Ca6Sb5P (P31m)

Ca6Sb5P was modelled from CaP (P-62m) by replacing 83.3% of the P by Sb in an ordered pattern.

r2SCAN: meta-GGA DFT (VASP), gave the structure
PBEsol: plane-wave DFT (VASP), relaxed for itself
PET-OMat-S: machine-learned potential, relaxed for itself
LDA: plane-wave DFT (GPAW), relaxed for itself

Computing times, on virtual CPUs of a shared AMD EPYC server
Method | k-points | One run
r2SCAN (VASP) | 5×5×5 | not given
PBEsol (VASP) | 5×5×5 | not given
LDA (GPAW) | 5×5×5 | 7.9 min on 8 CPUs
HSE06 (VASP) | 6×6×6 | not given
PET-OMat-S | n/a | 1.1 s on 1 CPU
One run is the wall time to compute the 12-atom cell from scratch, at fixed geometry with those k-points, plus any analysis of its bands, orbitals and charges, which differs between methods. HSE06 (VASP) takes its exact exchange from every second k-point along each axis.

The formation energy's elemental references include orthorhombic P. Optical values are for the mean permittivity over polarisations, from direct transitions, broadened by 0.1 eV or more, and lack excitons, local fields and phonons. They have a k-mesh of their own (8×8×8), which can leave them a few per cent off. Free electrons have Gaussian fillings of 0.2 eV here, and an assumed damping of 0.1 eV. In tests on known metals, the reflectance of orange or red light was typically 5 points off, but up to 30 in coloured ones such as copper and gold. In tests on known crystals, the index and extinction at 193 nm were typically 0.1 off, and at times 0.6.

data_Ca6Sb5P
_symmetry_space_group_name_H-M 'P31m'
_symmetry_Int_Tables_number 157
_cell_length_a 8.32
_cell_length_b 8.32
_cell_length_c 6.254
_cell_angle_alpha 90
_cell_angle_beta 90
_cell_angle_gamma 120
loop_
_atom_site_label
_atom_site_fract_x
_atom_site_fract_y
_atom_site_fract_z
Sb1 0 0 0.2906
P1 0 0 0.7141
Sb2 0.3333 0.6667 0.2393
Sb3 0.3333 0.6667 0.7616
Ca1 0 0.3101 0.9913
Ca2 0 0.6636 0.5066

Formation energy (eV/atom): r2SCAN gives −1.096, PBEsol gives −0.933, PET-OMat-S gives −0.892, LDA gives −0.984
Volume per atom (Å³): r2SCAN gives 31.24, PBEsol gives 30.14, PET-OMat-S gives 31.62, LDA gives 28.93
Reflectance at 589 nm (%): r2SCAN gives 25.3, PBEsol gives 32.6
Refractive index at 589 nm: r2SCAN gives 2.80, PBEsol gives 2.89
Extinction coefficient at 193 nm: r2SCAN gives 1.89, PBEsol gives 2.12
Bulk modulus (GPa): PET-OMat-S gives 38

It has no band gap in r2SCAN, and the states at the Fermi level are mainly Sb p and Ca d. It has none in HSE06 either.

At 0 K, PET-OMat-S finds no imaginary vibration in a supercell of 24 atoms. Its r2SCAN energy of mixing from CaP and CaSb in the P-62m structure is +30 meV/atom.